Monoclinic Li2MgSnSe4 from first principles

This crystal was modelled from Li2ZnSnS4 (Pc) by replacing Zn by Mg, then replacing S by Se.

Method
r2SCAN: meta-GGA DFT (VASP), gave the structure
PBE0: hybrid DFT (VASP), at the r2SCAN geometry
PBEsol: plane-wave DFT (GPAW), relaxed for itself

Computing times, on virtual CPUs of a shared Intel Xeon server
Method | k-points | One run
r2SCAN (VASP) | 5×4×3 | not given
r2SCAN (GPAW) | 5×4×3 | 5 min on 8 CPUs
PBEsol (GPAW) | 5×4×3 | 3.4 min on 4 CPUs
PBE0 (VASP) | 3×2×2 | not given
One run is the wall time to compute the 16-atom cell from scratch, at fixed geometry with those k-points, plus any analysis of its bands, orbitals and charges, which differs between methods.

Structure
data_Li2MgSnSe4
_symmetry_space_group_name_H-M 'Pc'
_symmetry_Int_Tables_number 7
_cell_length_a 6.792
_cell_length_b 7.202
_cell_length_c 10.823
_cell_angle_alpha 90
_cell_angle_beta 128.66
_cell_angle_gamma 90
loop_
_atom_site_label
_atom_site_fract_x
_atom_site_fract_y
_atom_site_fract_z
Li1 0.0698 0.6706 0.183
Li2 0.8235 0.157 0.9308
Se1 0.6865 0.6668 0.1767
Se2 0.9436 0.1782 0.4319
Se3 0.1885 0.3333 0.1814
Se4 0.4402 0.1599 0.9274
Mg1 0.564 0.3278 0.1764
Sn1 0.3153 0.1711 0.4296

Properties
Property | r2SCAN | PBE0 | PBEsol
Band gap (eV) | 2.38 | 3.56 | 1.84
Formation energy (eV/atom) | −1.116 | n/a | −0.916
Volume per atom (Å³) | 25.84 | n/a | 25.62
Harmonic-mean electron mass (m_e) | 0.377 | n/a | 0.292

In r2SCAN the gap is direct; the valence edge is mainly Se p; the conduction edge is mainly Se p and Sn s.

Experiment
The measured band gap is 2.62 eV at 295 K (Gao et al., 2021; on samples of about this composition whose sites are disordered), while PBE0 gives 3.56 eV.

Stability
At 0 K, the machine-learned potential SevenNet-0 finds no imaginary vibration in a supercell of 64 atoms.